Tetragonal Co2NiAu from first principles

This crystal was modelled from Pd2NiAu (P4/mmm) by replacing Pd by Co.

Method
Our DFT code relaxed the cell in PBEsol, with our DFT code's soft PAW datasets, plane waves to 420 eV, Gaussian smearing of 0.1 eV. That geometry also served for r2SCAN+SOC (VASP). A copy was also relaxed with the machine-learned potential PET-OMat-S.

Computing times, on virtual CPUs of a shared AMD EPYC server
Method | k-points | One run
PBEsol (our DFT code) | 14×14×5 | 34 s on 1 CPU
r2SCAN (our DFT code) | 14×14×5 | 33 s on 1 CPU
r2SCAN+SOC (VASP) | 14×14×5 | not given
TM (VASP) | 14×14×5 | not given
HSE06 (our DFT code) | 11×11×4 | 49 s on 6 CPUs
PET-OMat-S | n/a | under 1 s on 1 CPU
PBEsol+DMFT (w2dynamics) | 22×22×8 | not given
One run is the wall time to compute the 4-atom cell from scratch, at fixed geometry with those k-points, plus any analysis of its bands, orbitals and charges, which differs between methods. DMFT's k-points and times are for primitive cells, which can have fewer atoms, and one run covers its bands and all the iterations of its loop.

A machine-learned potential finds that this structure, once disturbed, distorts and gains at least 40 meV per atom. Bulk Co2NiAu was computed with parallel spins. At its relaxed geometry under PBEsol, the lower of two antiparallel starts ends about 15 meV per magnetic atom higher, and no other order was tried.

Properties
Property | PBEsol | r2SCAN+SOC | PET-OMat-S
Formation energy (eV/atom) | 0.204 | n/a | 0.187
Spin moment per atom (μB) | 1.03 | 1.16 | n/a
Volume per atom (Å³) | 12.22 | n/a | 12.78
Bulk modulus (GPa) | 208 | n/a | 172

It has no band gap in PBEsol, and the states at the Fermi level are mainly Co d and Ni d. Dynamical mean-field theory (PBEsol+DMFT in w2dynamics; U = 7.3 eV and J = 0.88 eV on Co d; U = 8.5 eV and J = 0.93 eV on Ni d) describes the paramagnet at 600 K. Such results depend on U and J. The paramagnet is a metal whose quasiparticles are damped, so its mass enhancement is rough. It has a mass enhancement of 5.5 and unscreened d moments of up to 1.5 μB.

Stability
At 0 K, PBEsol finds no imaginary vibration at the zone centre, though r2SCAN in our DFT code finds almost no stiffness against one strain. In PBEsol it is unstable against its elements.

Structure
data_Co2NiAu
_symmetry_space_group_name_H-M 'P4/mmm'
_symmetry_Int_Tables_number 123
_cell_length_a 2.616
_cell_length_b 2.616
_cell_length_c 7.144
_cell_angle_alpha 90
_cell_angle_beta 90
_cell_angle_gamma 90
loop_
_atom_site_label
_atom_site_fract_x
_atom_site_fract_y
_atom_site_fract_z
Ni1 0 0 0
Co1 0.5 0.5 0.2229
Au1 0 0 0.5